Crystal record: LiAg2Bi (Fm-3m)

This crystal was built from LiAg2Sb (Fm-3m) by replacing Sb by Bi.

Method
Structure relaxed by PBEsol in the program GPAW. Relaxed separately: the machine-learned potential SevenNet-l3i5.

Computing times, on virtual CPUs of a shared server
Method | k-points | One run
PBEsol (GPAW) | 10×10×10 | 54 s on 2 CPUs
MS2 (VASP) | 10×10×10 | not given
SevenNet-l3i5 | n/a | under 1 s on 1 CPU
One run is the wall time to compute the 4-atom cell from scratch, at fixed geometry with those k-points, plus any analysis of its bands, orbitals and charges, which differs between methods.

A machine-learned potential finds that this structure, once disturbed, distorts and gains at least 52 meV per atom. The density of states is a broadened average over interpolated bands, and can be 20% or more from the value at the Fermi level itself. The orbitals' densities at the program's own Fermi level add up to more than the PBEsol density of states. Two such values in three are over 10% too low, and some by half. The Fermi velocity is from interpolated bands, which at times puts it 10 to 20% too low.

Structure
data_LiAg2Bi
_symmetry_space_group_name_H-M 'Fm-3m'
_symmetry_Int_Tables_number 225
_cell_length_a 6.804
_cell_length_b 6.804
_cell_length_c 6.804
_cell_angle_alpha 90
_cell_angle_beta 90
_cell_angle_gamma 90
loop_
_atom_site_label
_atom_site_fract_x
_atom_site_fract_y
_atom_site_fract_z
Li1 0 0 0.5
Ag1 0.25 0.25 0.25
Bi1 0 0 0

Stability
At 0 K, SevenNet-l3i5 finds almost no stiffness against one strain.

Properties
Method | Formation energy (eV/atom) | Volume per atom (Å³) | Density of states at E_F (states/eV per atom) | Mean Fermi velocity (10⁵ m/s)
PBEsol | −0.130 | 19.69 | 0.17 | 7.8
SevenNet-l3i5 | −0.159 | 20.85 | n/a | n/a

It has no band gap in PBEsol.